Computed properties of Hf2SiGe3 (C2)

Hf2SiGe3 was derived from TiSi2 (Fddd) by replacing 75% of the Si by Ge in an ordered pattern, then replacing Ti by Hf.

How was it computed?
VASP relaxed the cell in r2SCAN, with PBE PAW potentials (Si, Ge_d, Hf_pv), a 500 eV cutoff, Gaussian smearing of 0.1 eV. A copy was also relaxed with PBEsol (GPAW) and the machine-learned potential PET-OMAD-S.

Computing times, on virtual CPUs of a shared Intel Xeon server
Method | k-points | One run
r2SCAN (VASP) | 11×11×11 | not given
PBEsol (GPAW) | 11×11×11 | 4.4 min on 8 CPUs
OFR2 (VASP) | 11×11×11 | not given
PET-OMAD-S | n/a | under 1 s on 1 CPU
One run is the wall time to compute the 6-atom cell from scratch, at fixed geometry with those k-points, plus any analysis of its bands, orbitals and charges, which differs between methods.

The density of states is a broadened average over interpolated bands, and can be 20% or more from the value at the Fermi level itself.

Where are the atoms?
{"space_group": "C2 (No. 5)", "abc_angstrom": [5.162, 8.828, 5.194], "angles": [90, 119.74, 90], "sites": [["Ge", "2b", 0, 0.5891, 0.5], ["Ge", "2a", 0, 0.1597, 0], ["Ge", "2b", 0, 0.9082, 0.5], ["Si", "2a", 0, 0.8418, 0], ["Hf", "2b", 0, 0.2516, 0.5], ["Hf", "2a", 0, 0.4996, 0]]}

What is known of its stability?
At 0 K, PET-OMAD-S finds no imaginary vibration in a supercell of 48 atoms.

What does the calculation predict?
Formation energy (eV/atom): r2SCAN gives −0.433, PBEsol gives −0.552, PET-OMAD-S gives −0.547
Volume per atom (Å³): r2SCAN gives 17.12, PBEsol gives 16.91, PET-OMAD-S gives 16.90
Bulk modulus (GPa): PET-OMAD-S gives 122
Density of states at E_F (states/eV per atom): r2SCAN gives 0.30, PBEsol gives 0.32

It has no band gap in r2SCAN, and the states at the Fermi level are mainly Hf d and Ge p.